Computed properties of Dy2FeRu3Si4 (C222)

Dy2FeRu3Si4 was built from DyRu2Si2 (I4/mmm) by replacing 25% of the Ru by Ir in an ordered pattern, then replacing Ir by Fe.

PBEsol: plane-wave DFT (VASP), gave the structure
MACE-MPA-0: machine-learned potential, relaxed for itself
TASK: meta-GGA DFT (VASP), at the PBEsol geometry

Computing times, on virtual CPUs of a shared Intel Xeon server
Method | k-points | One run
PBEsol (VASP) | 6×6×5 | not given
TASK (VASP) | 6×6×5 | not given
MACE-MPA-0 | n/a | under 1 s on 1 CPU
PBEsol+DMFT (w2dynamics) | 8×8×6 | 14 min on 16 CPUs
One run is the wall time to compute the 10-atom cell from scratch, at fixed geometry with those k-points, plus any analysis of its bands, orbitals and charges, which differs between methods. DMFT's k-points and times are for primitive cells, which can have fewer atoms, and one run covers its bands and all the iterations of its loop.

PBEsol: Without U the 4f levels lie too near the Fermi level. TASK: Without U the 4f levels lie too near the Fermi level. TASK is a meta-GGA for band gaps, whose exchange depends strongly on the kinetic energy density, with LDA correlation. The density of states is a broadened average over interpolated bands, and can be 20% or more from the value at the Fermi level itself. The spins were started parallel, and another order may lie lower.

Formation energy (eV/atom): PBEsol gives −0.859, MACE-MPA-0 gives −0.850
Spin moment per atom (μB): PBEsol gives 0.99, TASK gives 1.12
Volume per atom (Å³): PBEsol gives 15.82, MACE-MPA-0 gives 16.44
Bulk modulus (GPa): MACE-MPA-0 gives 133
Density of states at E_F (states/eV per atom): PBEsol gives 1.65, TASK gives 1.32

It has no band gap in PBEsol, and the states at the Fermi level are mainly Dy f. Dynamical mean-field theory (PBEsol+DMFT in w2dynamics; U = 6.6 eV and J = 0.82 eV on Fe d; U = 4.7 eV and J = 0.62 eV on Ru d; no 4f states) describes the paramagnet at 600 K. Such results depend on U and J. The paramagnet is a Fermi liquid. It has a mass enhancement of 1.2 and no large unscreened d moment.

At 0 K, MACE-MPA-0 finds no imaginary vibration in a supercell of 80 atoms.

The crystal is orthorhombic (C222). Its primitive cell in extended XYZ format, in Å:
10
Lattice="-2.0386 -2.0386 4.756 2.0386 2.0386 4.756 -4.0782 4.0782 0" pbc="T T T"
Si -4.078 4.029 3.511
Si -2.039 2.089 8.267
Si -2.089 2.039 1.245
Si -4.029 4.078 6.001
Fe -4.078 2.039 2.378
Ru 0 2.039 2.378
Ru -2.039 4.078 2.378
Ru -2.039 0 2.378
Dy -4.073 4.073 0
Dy -2.045 2.045 4.756